Relaxed structures: La6SbPO6

In La6SbPO6, every P atom was replaced by As or Bi. Each began in the structure of La6SbPO6, and the atoms and the lattice relaxed within its symmetry.

La6SbPO6 (Cm), relaxed in HSE06 (VASP):
{"group": "Cm", "cell": {"a": 13.763, "b": 4.019, "c": 12.293, "beta": 118.59}, "sites": [["La", "2a", 0.1197, 0, 0.4481], ["La", "2a", 0.1239, 0, 0.8866], ["La", "2a", 0.1557, 0.5, 0.2075], ["La", "2a", 0.3334, 0, 0.7866], ["La", "2a", 0.371, 0.5, 0.1018], ["La", "2a", 0.3861, 0.5, 0.5576], ["O", "2a", 0.0644, 0, 0.2034], ["O", "2a", 0.1625, 0.5, 0.0107], ["O", "2a", 0.1913, 0.5, 0.413], ["O", "2a", 0.312, 0, 0.5887], ["O", "2a", 0.337, 0, 0.9868], ["O", "2a", 0.4319, 0.5, 0.7926], ["P", "2a", 0.129, 0.5, 0.693], ["Sb", "2a", 0.3822, 0, 0.3236]]}

La6SbPO6 (Cm), relaxed in PBEsol (VASP):
{"group": "Cm", "cell": {"a": 13.638, "b": 4.0, "c": 12.179, "beta": 118.61}, "sites": [["La", "2a", 0.1125, 0, 0.4421], ["La", "2a", 0.1296, 0, 0.8977], ["La", "2a", 0.1659, 0.5, 0.213], ["La", "2a", 0.3454, 0, 0.7931], ["La", "2a", 0.3757, 0.5, 0.1143], ["La", "2a", 0.3805, 0.5, 0.5519], ["O", "2a", 0.0689, 0, 0.2091], ["O", "2a", 0.163, 0.5, 0.0126], ["O", "2a", 0.1873, 0.5, 0.4115], ["O", "2a", 0.308, 0, 0.5865], ["O", "2a", 0.3383, 0, 0.9907], ["O", "2a", 0.435, 0.5, 0.7924], ["P", "2a", 0.3714, 0, 0.3087], ["Sb", "2a", 0.1187, 0.5, 0.6765]]}

La6SbPO6 (Cm), relaxed in r2SCAN (VASP):
{"group": "Cm", "cell": {"a": 13.786, "b": 4.038, "c": 12.304, "beta": 118.64}, "sites": [["La", "2a", 0.1196, 0, 0.4484], ["La", "2a", 0.1243, 0, 0.8861], ["La", "2a", 0.1542, 0.5, 0.2065], ["La", "2a", 0.3348, 0, 0.7875], ["La", "2a", 0.3705, 0.5, 0.1018], ["La", "2a", 0.3862, 0.5, 0.5574], ["O", "2a", 0.0642, 0, 0.205], ["O", "2a", 0.1615, 0.5, 0.0099], ["O", "2a", 0.1912, 0.5, 0.4132], ["O", "2a", 0.3124, 0, 0.5887], ["O", "2a", 0.338, 0, 0.9874], ["O", "2a", 0.4321, 0.5, 0.7921], ["P", "2a", 0.1299, 0.5, 0.6933], ["Sb", "2a", 0.3811, 0, 0.3228]]}
